Relaxed structures: HfNiSi

Hydrostatic pressure was applied to HfNiSi. The atoms and the lattice relaxed at each pressure.

HfNiSi (F-43m), relaxed in PBE (Quantum ESPRESSO):
{"group": "F-43m", "cell": {"a": 5.804}, "sites": [["Hf", "4c", 0.25, 0.25, 0.25], ["Ni", "4a", 0, 0, 0], ["Si", "4d", 0.25, 0.25, 0.75]]}

HfNiSi (F-43m), relaxed in r2SCAN (GPAW):
{"group": "F-43m", "cell": {"a": 5.758}, "sites": [["Hf", "4c", 0.25, 0.25, 0.25], ["Ni", "4a", 0, 0, 0], ["Si", "4d", 0.25, 0.25, 0.75]]}

HfNiSi (F-43m), at 2 GPa, relaxed in PBEsol (VASP):
{"group": "F-43m", "cell": {"a": 5.698}, "sites": [["Hf", "4c", 0.25, 0.25, 0.25], ["Ni", "4a", 0, 0, 0], ["Si", "4d", 0.25, 0.25, 0.75]]}

HfNiSi (F-43m), at 2 GPa, relaxed in PBE (Quantum ESPRESSO):
{"group": "F-43m", "cell": {"a": 5.777}, "sites": [["Hf", "4c", 0.25, 0.25, 0.25], ["Ni", "4a", 0, 0, 0], ["Si", "4d", 0.25, 0.25, 0.75]]}

HfNiSi (F-43m), at 2 GPa, relaxed in r2SCAN (GPAW):
{"group": "F-43m", "cell": {"a": 5.736}, "sites": [["Hf", "4c", 0.25, 0.25, 0.25], ["Ni", "4a", 0, 0, 0], ["Si", "4d", 0.25, 0.25, 0.75]]}

HfNiSi (F-43m), at 4 GPa, relaxed in PBEsol (VASP):
{"group": "F-43m", "cell": {"a": 5.677}, "sites": [["Hf", "4c", 0.25, 0.25, 0.25], ["Ni", "4a", 0, 0, 0], ["Si", "4d", 0.25, 0.25, 0.75]]}

HfNiSi (F-43m), at 4 GPa, relaxed in PBE (Quantum ESPRESSO):
{"group": "F-43m", "cell": {"a": 5.755}, "sites": [["Hf", "4c", 0.25, 0.25, 0.25], ["Ni", "4a", 0, 0, 0], ["Si", "4d", 0.25, 0.25, 0.75]]}

HfNiSi (F-43m), at 4 GPa, relaxed in r2SCAN (GPAW):
{"group": "F-43m", "cell": {"a": 5.715}, "sites": [["Hf", "4c", 0.25, 0.25, 0.25], ["Ni", "4a", 0, 0, 0], ["Si", "4d", 0.25, 0.25, 0.75]]}

HfNiSi (F-43m), at 8 GPa, relaxed in PBEsol (VASP):
{"group": "F-43m", "cell": {"a": 5.638}, "sites": [["Hf", "4c", 0.25, 0.25, 0.25], ["Ni", "4a", 0, 0, 0], ["Si", "4d", 0.25, 0.25, 0.75]]}

HfNiSi (F-43m), at 8 GPa, relaxed in PBE (Quantum ESPRESSO):
{"group": "F-43m", "cell": {"a": 5.711}, "sites": [["Hf", "4c", 0.25, 0.25, 0.25], ["Ni", "4a", 0, 0, 0], ["Si", "4d", 0.25, 0.25, 0.75]]}

HfNiSi (F-43m), at 8 GPa, relaxed in r2SCAN (GPAW):
{"group": "F-43m", "cell": {"a": 5.675}, "sites": [["Hf", "4c", 0.25, 0.25, 0.25], ["Ni", "4a", 0, 0, 0], ["Si", "4d", 0.25, 0.25, 0.75]]}
